Relaxed structures: Ba2Cu2PSb

Biaxial strain was applied to Ba2Cu2PSb in the (0001) plane. Positive strain is tensile. The atoms and the rest of the lattice relaxed, so that the only stress is the imposed one.

Ba2Cu2PSb (P-6m2), +1% biaxial strain in the (0001) plane, relaxed in PBEsol (GPAW):
{"group": "P-6m2", "cell": {"a": 4.391, "c": 9.274}, "sites": [["Ba", "2i", "2/3", "1/3", 0.2349], ["Cu", "1b", 0, 0, 0.5], ["Cu", "1c", "1/3", "2/3", 0], ["P", "1a", 0, 0, 0], ["Sb", "1d", "1/3", "2/3", 0.5]]}

Ba2Cu2PSb (P-6m2), +2% biaxial strain in the (0001) plane, relaxed in PBEsol (GPAW):
{"group": "P-6m2", "cell": {"a": 4.434, "c": 9.178}, "sites": [["Ba", "2i", "2/3", "1/3", 0.2356], ["Cu", "1b", 0, 0, 0.5], ["Cu", "1c", "1/3", "2/3", 0], ["P", "1a", 0, 0, 0], ["Sb", "1d", "1/3", "2/3", 0.5]]}

Ba2Cu2PSb (P-6m2), +3% biaxial strain in the (0001) plane, relaxed in PBEsol (GPAW):
{"group": "P-6m2", "cell": {"a": 4.478, "c": 9.091}, "sites": [["Ba", "2i", "2/3", "1/3", 0.236], ["Cu", "1b", 0, 0, 0.5], ["Cu", "1c", "1/3", "2/3", 0], ["P", "1a", 0, 0, 0], ["Sb", "1d", "1/3", "2/3", 0.5]]}

Ba2Cu2PSb (P-6m2), +3% biaxial strain in the (0001) plane, other dimensions held, relaxed in PBEsol (GPAW):
{"group": "P-6m2", "cell": {"a": 4.478, "c": 9.364}, "sites": [["Ba", "2i", "2/3", "1/3", 0.2356], ["Cu", "1b", 0, 0, 0.5], ["Cu", "1c", "1/3", "2/3", 0], ["P", "1a", 0, 0, 0], ["Sb", "1d", "1/3", "2/3", 0.5]]}
